Relaxed structures: YbAl2

One point defect at a time was put into YbAl2: Al vacancy; O interstitial. The perfect cell has 24 atoms. Its lattice was held, and the atoms relaxed.

YbAl2 (Fd-3m), relaxed in BEEF-vdW (VASP):
{"group": "Fd-3m", "origin": 2, "cell": {"a": 7.939}, "sites": [["Al", "16c", 0, 0, 0], ["Yb", "8b", 0.125, 0.125, 0.625]]}

YbAl2 (Fd-3m), relaxed in r2SCAN+D3(BJ)-ATM (our DFT code):
{"group": "Fd-3m", "origin": 2, "cell": {"a": 7.789}, "sites": [["Al", "16c", 0, 0, 0], ["Yb", "8b", 0.125, 0.125, 0.625]]}

A neutral Al vacancy in YbAl2 (Fd-3m), 24-atom cell, relaxed in r2SCAN (our DFT code) (doubtful):
{"group": "R-3m", "cell": {"a": 11.066, "c": 13.553}, "sites": [["Al", "9e", 0, 0.5, 0], ["Al", "18g", 0, 0.2505, 0.5], ["Al", "18h", 0.0823, 0.1646, 0.1671], ["Yb", "6c", 0, 0, 0.3788], ["Yb", "18h", 0.0039, 0.502, 0.3768]]}

A neutral Al vacancy in YbAl2 (Fd-3m), 24-atom cell, relaxed in PBEsol (our DFT code):
{"group": "R-3m", "cell": {"a": 11.013, "c": 13.488}, "sites": [["Al", "9e", 0, 0.5, 0], ["Al", "18g", 0, 0.2503, 0.5], ["Al", "18h", 0.0823, 0.1646, 0.1655], ["Yb", "6c", 0, 0, 0.3781], ["Yb", "18h", 0.0043, 0.5022, 0.3769]]}

A neutral Al vacancy in YbAl2 (Fd-3m), 24-atom cell, relaxed in BEEF-vdW (VASP):
{"group": "R-3m", "cell": {"a": 11.228, "c": 13.751}, "sites": [["Al", "9e", 0, 0.5, 0], ["Al", "18g", 0, 0.2505, 0.5], ["Al", "18h", 0.0822, 0.1644, 0.1695], ["Yb", "6c", 0, 0, 0.379], ["Yb", "18h", 0.001, 0.5005, 0.376]]}

A neutral Al vacancy in YbAl2 (Fd-3m), 24-atom cell, relaxed in r2SCAN+D3(BJ)-ATM (our DFT code):
{"group": "R-3m", "cell": {"a": 11.015, "c": 13.49}, "sites": [["Al", "9e", 0, 0.5, 0], ["Al", "18g", 0, 0.2505, 0.5], ["Al", "18h", 0.0823, 0.1645, 0.1667], ["Yb", "6c", 0, 0, 0.3787], ["Yb", "18h", 0.0038, 0.5019, 0.3767]]}

A neutral O interstitial in YbAl2 (Fd-3m), 24-atom cell, relaxed in r2SCAN (our DFT code) (doubtful):
25
Lattice="0 7.8249 0 0 0 7.8249 7.8249 0 0" pbc="T T T"
Yb 0.023 3.907 0.023
Yb 3.935 7.818 0.023
Al 4.969 4.872 0.937
Al 0.998 0.981 0.998
Al 2.956 2.928 1.007
Al 6.897 6.822 0.973
Yb 5.908 1.952 1.963
Yb 2.074 5.869 2.074
Al 2.944 0.978 2.944
Al 6.934 4.872 2.901
Al 5.004 6.922 2.867
Al 1.007 2.928 2.956
Yb 3.935 3.736 3.935
O 3.939 5.898 3.939
Yb 0.023 7.818 3.935
Al 4.927 0.98 4.927
Al 6.864 2.928 4.914
Al 0.937 4.872 4.969
Al 2.867 6.922 5.004
Yb 5.795 5.87 5.795
Yb 1.963 1.952 5.908
Al 6.872 0.982 6.872
Al 4.914 2.928 6.864
Al 2.901 4.872 6.934
Al 0.973 6.822 6.897

A neutral O interstitial in YbAl2 (Fd-3m), 24-atom cell, relaxed in PBEsol (our DFT code):
25
Lattice="0 7.7871 0 0 0 7.7871 7.7871 0 0" pbc="T T T"
Yb 0.022 3.887 0.022
Yb 3.916 7.781 0.023
Al 4.942 4.85 0.936
Al 0.995 0.975 0.995
Al 2.944 2.914 1.004
Al 6.865 6.786 0.967
Yb 5.884 1.948 1.949
Yb 2.068 5.843 2.068
Al 4.984 6.904 2.848
Al 2.93 0.968 2.93
Al 1.004 2.914 2.944
Al 6.897 4.849 2.889
Yb 3.916 3.705 3.916
O 3.919 5.852 3.919
Yb 0.023 7.781 3.916
Al 4.903 0.969 4.903
Al 6.829 2.914 4.888
Al 0.936 4.85 4.942
Al 2.848 6.904 4.984
Yb 5.764 5.844 5.764
Yb 1.949 1.948 5.884
Al 6.838 0.975 6.838
Al 4.888 2.914 6.829
Al 2.889 4.849 6.897
Al 0.967 6.786 6.865

A neutral O interstitial in YbAl2 (Fd-3m), 24-atom cell, relaxed in BEEF-vdW (VASP):
25
Lattice="0 7.9392 0 0 0 7.9392 7.9392 0 0" pbc="T T T"
Yb 0.023 3.961 0.023
Yb 3.993 7.937 0.023
Al 1.011 0.996 1.011
Al 2.991 2.97 1.016
Al 5.042 4.936 0.951
Al 7.001 6.909 0.985
Yb 5.985 1.97 2
Yb 2.128 5.953 2.128
Al 7.035 4.936 2.944
Al 5.075 7.022 2.91
Al 2.987 0.997 2.987
Al 1.016 2.97 2.991
Yb 3.992 3.843 3.992
O 3.996 6 3.996
Yb 0.023 7.937 3.993
Al 4.998 0.998 4.998
Al 6.968 2.97 4.994
Al 0.951 4.936 5.042
Al 2.91 7.022 5.075
Yb 5.858 5.953 5.858
Yb 2 1.97 5.985
Al 6.973 0.996 6.973
Al 4.994 2.97 6.968
Al 2.944 4.936 7.035
Al 0.985 6.909 7.001

A neutral O interstitial in YbAl2 (Fd-3m), 24-atom cell, relaxed in r2SCAN+D3(BJ)-ATM (our DFT code):
{"group": "Cmm2", "cell": {"a": 11.015, "b": 11.015, "c": 7.789}, "sites": [["Al", "4d", 0.1215, 0.5, 0.8717], ["Al", "4d", 0.1368, 0, 0.885], ["Al", "4e", 0, 0.1267, 0.125], ["Al", "4e", 0, 0.3753, 0.1253], ["Al", "8f", 0.1245, 0.2497, 0.3742], ["Al", "8f", 0.2424, 0.3745, 0.6227], ["O", "2a", 0, 0, 0.7535], ["Yb", "2a", 0, 0, 0.4768], ["Yb", "2b", 0, 0.5, 0.4991], ["Yb", "4c", 0.25, 0.25, 0.9992], ["Yb", "4d", 0.2479, 0.5, 0.2497], ["Yb", "4e", 0, 0.2377, 0.7502]]}
